Relaxed structures: Ta8Ag

In Ta8Ag, one Ag atom in 5 was replaced by Li, Cd or In. All runs used one cell of 45 atoms, in which the atoms and the lattice relaxed.

Ta8Ag (I4/mmm), relaxed in HSE06:
{"group": "I4/mmm", "cell": {"a": 9.695, "c": 3.45}, "sites": [["Ag", "2a", 0, 0, 0], ["Ta", "8h", 0.1696, 0.1696, 0.5], ["Ta", "8i", 0, 0.3325, 0]]}

Li substituting for Ag in Ta8Ag (I4/mmm), 1 in 5, relaxed in r2SCAN:
{"group": "I4/mmm", "cell": {"a": 9.711, "c": 17.073}, "sites": [["Ag", "4e", 0, 0, 0.1989], ["Ag", "4e", 0, 0, 0.399], ["Li", "2a", 0, 0, 0], ["Ta", "8h", 0.1689, 0.1689, 0.5], ["Ta", "8i", 0, 0.3344, 0], ["Ta", "16m", 0.1668, 0.1668, 0.0975], ["Ta", "16m", 0.1706, 0.1706, 0.3007], ["Ta", "16n", 0, 0.3313, 0.3993], ["Ta", "16n", 0, 0.332, 0.2]]}

Li substituting for Ag in Ta8Ag (I4/mmm), 1 in 5, relaxed in PBEsol:
{"group": "I4/mmm", "cell": {"a": 9.652, "c": 16.921}, "sites": [["Ag", "4e", 0, 0, 0.1988], ["Ag", "4e", 0, 0, 0.3993], ["Li", "2a", 0, 0, 0], ["Ta", "8h", 0.1687, 0.1687, 0.5], ["Ta", "8i", 0, 0.334, 0], ["Ta", "16m", 0.1668, 0.1668, 0.0977], ["Ta", "16m", 0.1702, 0.1702, 0.3006], ["Ta", "16n", 0, 0.3312, 0.3994], ["Ta", "16n", 0, 0.3318, 0.1999]]}

Li substituting for Ag in Ta8Ag (I4/mmm), 1 in 5, relaxed in HSE06:
{"group": "I4/mmm", "cell": {"a": 9.721, "c": 17.103}, "sites": [["Ag", "4e", 0, 0, 0.1997], ["Ag", "4e", 0, 0, 0.3985], ["Li", "2a", 0, 0, 0], ["Ta", "8h", 0.1697, 0.1697, 0.5], ["Ta", "8i", 0, 0.3348, 0], ["Ta", "16m", 0.1669, 0.1669, 0.0972], ["Ta", "16m", 0.1715, 0.1715, 0.301], ["Ta", "16n", 0, 0.3317, 0.3992], ["Ta", "16n", 0, 0.3322, 0.2002]]}

Cd substituting for Ag in Ta8Ag (I4/mmm), 1 in 5, relaxed in r2SCAN:
{"group": "I4/mmm", "cell": {"a": 9.708, "c": 17.196}, "sites": [["Ag", "4e", 0, 0, 0.198], ["Ag", "4e", 0, 0, 0.4002], ["Cd", "2a", 0, 0, 0], ["Ta", "8h", 0.1689, 0.1689, 0.5], ["Ta", "8i", 0, 0.3325, 0], ["Ta", "16m", 0.1681, 0.1681, 0.2993], ["Ta", "16m", 0.1709, 0.1709, 0.1008], ["Ta", "16n", 0, 0.3321, 0.3999], ["Ta", "16n", 0, 0.3328, 0.1999]]}

Cd substituting for Ag in Ta8Ag (I4/mmm), 1 in 5, relaxed in PBEsol:
{"group": "I4/mmm", "cell": {"a": 9.659, "c": 17.005}, "sites": [["Ag", "4e", 0, 0, 0.198], ["Ag", "4e", 0, 0, 0.4003], ["Cd", "2a", 0, 0, 0], ["Ta", "8h", 0.1688, 0.1688, 0.5], ["Ta", "8i", 0, 0.3324, 0], ["Ta", "16m", 0.1679, 0.1679, 0.2993], ["Ta", "16m", 0.1706, 0.1706, 0.1007], ["Ta", "16n", 0, 0.3319, 0.3999], ["Ta", "16n", 0, 0.3326, 0.1999]]}

Cd substituting for Ag in Ta8Ag (I4/mmm), 1 in 5, relaxed in HSE06:
{"group": "I4/mmm", "cell": {"a": 9.705, "c": 17.271}, "sites": [["Ag", "4e", 0, 0, 0.198], ["Ag", "4e", 0, 0, 0.4001], ["Cd", "2a", 0, 0, 0], ["Ta", "8h", 0.1692, 0.1692, 0.5], ["Ta", "8i", 0, 0.3326, 0], ["Ta", "16m", 0.1685, 0.1685, 0.2993], ["Ta", "16m", 0.1715, 0.1715, 0.1009], ["Ta", "16n", 0, 0.3324, 0.4], ["Ta", "16n", 0, 0.3332, 0.1999]]}

In substituting for Ag in Ta8Ag (I4/mmm), 1 in 5, relaxed in r2SCAN:
{"group": "I4/mmm", "cell": {"a": 9.715, "c": 17.195}, "sites": [["Ag", "4e", 0, 0, 0.1981], ["Ag", "4e", 0, 0, 0.4001], ["In", "2a", 0, 0, 0], ["Ta", "8h", 0.1687, 0.1687, 0.5], ["Ta", "8i", 0, 0.3327, 0], ["Ta", "16m", 0.1679, 0.1679, 0.2991], ["Ta", "16m", 0.1712, 0.1712, 0.1009], ["Ta", "16n", 0, 0.3322, 0.3998], ["Ta", "16n", 0, 0.3331, 0.1999]]}

In substituting for Ag in Ta8Ag (I4/mmm), 1 in 5, relaxed in PBEsol:
{"group": "I4/mmm", "cell": {"a": 9.667, "c": 17.01}, "sites": [["Ag", "4e", 0, 0, 0.1981], ["Ag", "4e", 0, 0, 0.4003], ["In", "2a", 0, 0, 0], ["Ta", "8h", 0.1688, 0.1688, 0.5], ["Ta", "8i", 0, 0.3326, 0], ["Ta", "16m", 0.1677, 0.1677, 0.299], ["Ta", "16m", 0.1711, 0.1711, 0.101], ["Ta", "16n", 0, 0.3319, 0.3999], ["Ta", "16n", 0, 0.3328, 0.1999]]}

In substituting for Ag in Ta8Ag (I4/mmm), 1 in 5, relaxed in HSE06:
{"group": "I4/mmm", "cell": {"a": 9.711, "c": 17.27}, "sites": [["Ag", "4e", 0, 0, 0.1979], ["Ag", "4e", 0, 0, 0.3998], ["In", "2a", 0, 0, 0], ["Ta", "8h", 0.1688, 0.1688, 0.5], ["Ta", "8i", 0, 0.3329, 0], ["Ta", "16m", 0.1683, 0.1683, 0.299], ["Ta", "16m", 0.1718, 0.1718, 0.1008], ["Ta", "16n", 0, 0.3325, 0.3998], ["Ta", "16n", 0, 0.3336, 0.1999]]}
